RuCoSi2Sb2 (R3m)

The starting structure is that of CoSi2 (Fm-3m), with half of the Si replaced by Sb and half of the Co replaced by Ru in one ordered arrangement.

Method
PBEsol: plane-wave DFT (VASP), gave the structure
SevenNet-l3i5: machine-learned potential, relaxed for itself

Computing times, on virtual CPUs of a shared server
Method | k-points | One run
PBEsol (VASP) | 10×10×10 | 3.8 min on 1 CPU
SevenNet-l3i5 | n/a | under 1 s on 1 CPU
One run is the wall time to compute the 6-atom cell from scratch, at fixed geometry with those k-points, plus any analysis of its bands, orbitals and charges, which differs between methods.

The density of states is a broadened average over interpolated bands, and can be 20% or more from the value at the Fermi level itself. The properties listed below are for a state with no moment on Co.

Properties
Property | Method and value
Formation energy (eV/atom) | PBEsol gives −0.128, SevenNet-l3i5 gives −0.293
Volume per atom (Å³) | PBEsol gives 17.13, SevenNet-l3i5 gives 17.28
Bulk modulus (GPa) | SevenNet-l3i5 gives 133
Density of states at E_F (states/eV per atom) | PBEsol gives 0.31

It has no band gap in PBEsol.

Stability
At 0 K, SevenNet-l3i5 finds no imaginary vibration in a supercell of 24 atoms.

Structure
The crystal is trigonal (R3m). Its primitive cell in extended XYZ format, in Å:
6
Lattice="-4.1603 0 0 2.0801 -3.6029 0 2.0801 1.201 6.8552" pbc="T T T"
Si 0 -2.402 4.324
Si -2.08 -1.201 0.831
Co 0 -2.402 6.85
Ru 2.08 -1.201 3.447
Sb 2.08 -1.201 6.056
Sb 0 0 2.485